Relaxed structures: TaWMo3S10

Sheets with different numbers of layers were taken from layered TaWMo3S10, stacked as in the bulk. Each sheet stands free in vacuum, and its atoms and in-plane lattice relaxed.

TaWMo3S10 (Cm), relaxed in rVV10:
{"group": "Cm", "cell": {"a": 12.339, "b": 3.256, "c": 14.506, "beta": 106.01}, "sites": [["Mo", "2a", 0.2018, 0, 0.4034], ["Mo", "2a", 0.3007, 0.5, 0.6017], ["Mo", "2a", 0.3991, 0, 0.7992], ["S", "2a", 0.049, 0.5, 0.3533], ["S", "2a", 0.0848, 0.5, 0.9146], ["S", "2a", 0.1486, 0, 0.5528], ["S", "2a", 0.1856, 0, 0.1123], ["S", "2a", 0.2468, 0.5, 0.7507], ["S", "2a", 0.2871, 0.5, 0.3186], ["S", "2a", 0.3454, 0, 0.9488], ["S", "2a", 0.3872, 0, 0.5186], ["S", "2a", 0.4433, 0.5, 0.1476], ["S", "2a", 0.4862, 0.5, 0.7166], ["Ta", "2a", 0.0986, 0.5, 0.1984], ["W", "2a", 0.4978, 0.5, 0.9973]]}

A sheet of TaWMo3S10 (Cm), 1 layer, relaxed in r2SCAN+D3(BJ):
15
Lattice="14.0135 0 0 -0.3682 3.1912 0 0 0 16.1698" pbc="T T F"
S 3.683 0.425 6.538
S 0.77 1.706 6.541
S 6.226 2.335 6.547
S 11.858 2.985 6.527
S 9.174 1.058 6.554
W 0.049 0.006 8.087
Mo 5.502 0.635 8.087
Ta 11.094 1.28 8.087
Mo 2.597 1.917 8.087
Mo 8.055 2.546 8.087
S 3.683 0.425 9.637
S 9.174 1.058 9.62
S 0.77 1.706 9.633
S 6.226 2.335 9.627
S 11.858 2.985 9.648

A sheet of TaWMo3S10 (Cm), 1 layer, relaxed in rVV10:
15
Lattice="14.1874 -0.0004 0 -0.3728 3.2314 0 0 0 16.1698" pbc="T T F"
S 3.73 0.43 6.516
S 9.289 1.072 6.53
S 0.779 1.727 6.517
S 6.306 2.365 6.525
S 12.002 3.022 6.504
W 0.048 0.006 8.087
Mo 5.572 0.643 8.087
Ta 11.228 1.295 8.087
Mo 2.63 1.941 8.087
Mo 8.159 2.579 8.087
S 9.289 1.072 9.644
S 6.306 2.365 9.649
S 3.73 0.43 9.659
S 0.779 1.727 9.657
S 12.002 3.022 9.67

A sheet of TaWMo3S10 (Cm), 2 layers, relaxed in r2SCAN+D3(BJ):
30
Lattice="14.0096 -0.0007 0 -0.3682 3.1915 0 0 0 22.2662" pbc="T T F"
S 11.855 2.985 6.533
S 3.689 0.426 6.568
S 9.168 1.058 6.574
S 0.774 1.706 6.558
S 6.23 2.336 6.58
W 0.047 0.005 8.1
Mo 5.506 0.635 8.121
Ta 11.089 1.279 8.097
Mo 2.597 1.917 8.113
Mo 8.062 2.547 8.118
S 9.187 1.06 9.642
S 0.761 1.705 9.642
S 3.68 0.425 9.656
S 6.235 2.336 9.654
S 11.852 2.984 9.654
S 0.013 0.001 12.623
S 5.487 0.633 12.622
S 11.099 1.281 12.613
S 2.565 1.913 12.615
S 8.066 2.548 12.634
Mo 1.847 0.213 14.156
Mo 7.312 0.844 14.157
W 12.938 1.493 14.164
Mo 4.388 2.123 14.152
Ta 9.974 2.768 14.171
S 0.022 0.003 15.708
S 5.479 0.632 15.695
S 11.107 1.281 15.736
S 2.569 1.913 15.703
S 8.054 2.546 15.7

A sheet of TaWMo3S10 (Cm), 2 layers, relaxed in rVV10:
30
Lattice="14.197 -0.0004 0 -0.3731 3.2338 0 0 0 22.2662" pbc="T T F"
S 3.737 0.431 6.522
S 9.291 1.072 6.527
S 0.782 1.729 6.511
S 6.314 2.367 6.535
S 12.009 3.024 6.487
W 0.044 0.005 8.077
Mo 5.58 0.644 8.098
Ta 11.232 1.296 8.074
Mo 2.63 1.942 8.09
Mo 8.171 2.581 8.095
S 9.309 1.074 9.644
S 0.769 1.727 9.643
S 3.729 0.43 9.655
S 6.319 2.367 9.654
S 12.006 3.024 9.655
S 0.014 0.002 12.622
S 5.564 0.642 12.623
S 11.246 1.297 12.613
S 2.601 1.939 12.616
S 8.177 2.582 12.632
Mo 1.873 0.216 14.179
Mo 7.414 0.855 14.18
W 13.111 1.513 14.187
Mo 4.45 2.152 14.175
Ta 10.104 2.804 14.194
S 5.556 0.641 15.74
S 2.605 1.939 15.748
S 8.165 2.58 15.748
S 0.023 0.003 15.754
S 11.254 1.298 15.782
